Relaxed structures: WMoS4

In WMoS4, every Mo atom was replaced by Hf, Ta or Re. Each began in the structure of WMoS4, and the atoms and the lattice relaxed within its symmetry.

WHfS4 (P-3m1), relaxed in PBE+D3(BJ) (GPAW):
{"group": "P-3m1", "cell": {"a": 3.323, "c": 24.204}, "sites": [["Hf", "2d", "1/3", "2/3", 0.1271], ["S", "2d", "1/3", "2/3", 0.3143], ["S", "2d", "1/3", "2/3", 0.4397], ["S", "2d", "1/3", "2/3", 0.8057], ["S", "2d", "1/3", "2/3", 0.9396], ["W", "2d", "1/3", "2/3", 0.6229]]}

WHfS4 (P-3m1), held on the lattice of WMoS4, relaxed in PBE+D3(BJ) (GPAW):
{"group": "P-3m1", "cell": {"a": 3.151, "c": 24.191}, "sites": [["Hf", "2d", "1/3", "2/3", 0.1268], ["S", "2d", "1/3", "2/3", 0.3119], ["S", "2d", "1/3", "2/3", 0.4419], ["S", "2d", "1/3", "2/3", 0.8038], ["S", "2d", "1/3", "2/3", 0.9423], ["W", "2d", "1/3", "2/3", 0.623]]}
